Relaxed structures: LiTaO3

Superlattices of LiTaO3 and CuTaO3 were built with (0001) interfaces. Each has n planes of Li and then n of Cu, and n was varied. Each stands free: its atoms and lattice relaxed, so the two kinds of layer share one in-plane lattice. The two pure crystals are given unstrained, in the same structure.

LiCuTa2O6 (R32), 1 + 1 superlattice, relaxed in PBEsol:
{"group": "R32", "cell": {"a": 5.173, "c": 13.909}, "sites": [["Cu", "3a", 0, 0, 0], ["Li", "3b", 0, 0, 0.5], ["O", "9d", 0, 0.6169, 0], ["O", "9e", 0, 0.377, 0.5], ["Ta", "6c", 0, 0, 0.2485]]}
